Relaxed structures: PbFe2SnO6

In PbFe2SnO6, every Sn atom was replaced by Ti, Zr or Hf. Each began in the structure of PbFe2SnO6, and the atoms and the lattice relaxed within its symmetry.

PbFe2ZrO6 (R3), spin-polarized, relaxed in PBEsol (VASP):
{"group": "R3", "cell": {"a": 5.386, "c": 13.99}, "sites": [["Fe", "3a", 0, 0, 0.2781], ["Fe", "3a", 0, 0, 0.7846], ["O", "9b", 0.0046, 0.6367, 0.5442], ["O", "9b", 0.0192, 0.4555, 0.0504], ["Pb", "3a", 0, 0, 0.0175], ["Zr", "3a", 0, 0, 0.4939]]}

PbFe2HfO6 (R3), spin-polarized, relaxed in PBEsol (VASP) (doubtful):
{"group": "R3", "cell": {"a": 5.368, "c": 14.053}, "sites": [["Fe", "3a", 0, 0, 0.2775], ["Fe", "3a", 0, 0, 0.7852], ["Hf", "3a", 0, 0, 0.4914], ["O", "9b", 0.0037, 0.6421, 0.5446], ["O", "9b", 0.0196, 0.4547, 0.0512], ["Pb", "3a", 0, 0, 0.0163]]}

PbFe2TiO6 (R3), held on the lattice of PbFe2SnO6, spin-polarized, relaxed in PBEsol (VASP):
{"group": "R3", "cell": {"a": 5.386, "c": 14.101}, "sites": [["Fe", "3a", 0, 0, 0.2158], ["Fe", "3a", 0, 0, 0.7231], ["O", "9b", 0.0061, 0.6673, 0.4566], ["O", "9b", 0.1196, 0.3587, 0.2789], ["Pb", "3a", 0, 0, 0.9845], ["Ti", "3a", 0, 0, 0.512]]}
